Relaxed structures: Cd2Hg2S2TeSe

A uniaxial stress strained Cd2Hg2S2TeSe along [001]. Positive strain is tensile. Indices refer to the conventional cell of the ordered crystal (Pm). The atoms and the rest of the lattice relaxed, so that the only stress is the imposed one.

Cd2Hg2S2TeSe (Pm), relaxed in PBE (VASP):
{"group": "Pm", "cell": {"a": 7.588, "b": 4.382, "c": 7.612, "beta": 109.4}, "sites": [["Cd", "1a", 0.0104, 0, 0.0273], ["Cd", "1b", 0.5003, 0.5, 0.0101], ["Hg", "1a", 0.4873, 0, 0.4858], ["Hg", "1b", 0.0023, 0.5, 0.4765], ["S", "1a", 0.3743, 0, 0.1215], ["S", "1b", 0.8709, 0.5, 0.1174], ["Se", "1b", 0.3765, 0.5, 0.6297], ["Te", "1a", 0.8779, 0, 0.6318]]}

Cd2Hg2S2TeSe (Pm), +0.8% uniaxial strain along [001], relaxed in PBE (VASP):
{"group": "Pm", "cell": {"a": 7.596, "b": 4.366, "c": 7.673, "beta": 109.88}, "sites": [["Cd", "1a", 0.0097, 0, 0.0265], ["Cd", "1b", 0.499, 0.5, 0.0095], ["Hg", "1a", 0.4879, 0, 0.4858], ["Hg", "1b", 0.0021, 0.5, 0.4752], ["S", "1a", 0.3743, 0, 0.1226], ["S", "1b", 0.8706, 0.5, 0.1178], ["Se", "1b", 0.3772, 0.5, 0.6303], ["Te", "1a", 0.8792, 0, 0.6323]]}

Cd2Hg2S2TeSe (Pm), +1.6% uniaxial strain along [001], relaxed in PBE (VASP):
{"group": "Pm", "cell": {"a": 7.604, "b": 4.35, "c": 7.734, "beta": 110.34}, "sites": [["Cd", "1a", 0.009, 0, 0.0256], ["Cd", "1b", 0.4978, 0.5, 0.009], ["Hg", "1a", 0.4884, 0, 0.4859], ["Hg", "1b", 0.0019, 0.5, 0.474], ["S", "1a", 0.3743, 0, 0.1236], ["S", "1b", 0.8704, 0.5, 0.1182], ["Se", "1b", 0.3778, 0.5, 0.631], ["Te", "1a", 0.8805, 0, 0.6327]]}

Cd2Hg2S2TeSe (Pm), +2.4% uniaxial strain along [001], relaxed in PBE (VASP):
{"group": "Pm", "cell": {"a": 7.611, "b": 4.335, "c": 7.795, "beta": 110.79}, "sites": [["Cd", "1a", 0.0083, 0, 0.0247], ["Cd", "1b", 0.4968, 0.5, 0.0087], ["Hg", "1a", 0.4887, 0, 0.486], ["Hg", "1b", 0.0017, 0.5, 0.4729], ["S", "1a", 0.3744, 0, 0.1245], ["S", "1b", 0.8702, 0.5, 0.1185], ["Se", "1b", 0.3784, 0.5, 0.6317], ["Te", "1a", 0.8815, 0, 0.633]]}

Cd2Hg2S2TeSe (Pm), +2.4% uniaxial strain along [001], other dimensions held, relaxed in PBE (VASP):
{"group": "Pm", "cell": {"a": 7.608, "b": 4.382, "c": 7.795, "beta": 109.83}, "sites": [["Cd", "1a", 0.009, 0, 0.0245], ["Cd", "1b", 0.4981, 0.5, 0.0085], ["Hg", "1a", 0.4877, 0, 0.4857], ["Hg", "1b", 0.0011, 0.5, 0.4738], ["S", "1a", 0.375, 0, 0.1244], ["S", "1b", 0.8716, 0.5, 0.1196], ["Se", "1b", 0.3774, 0.5, 0.631], ["Te", "1a", 0.8801, 0, 0.6327]]}
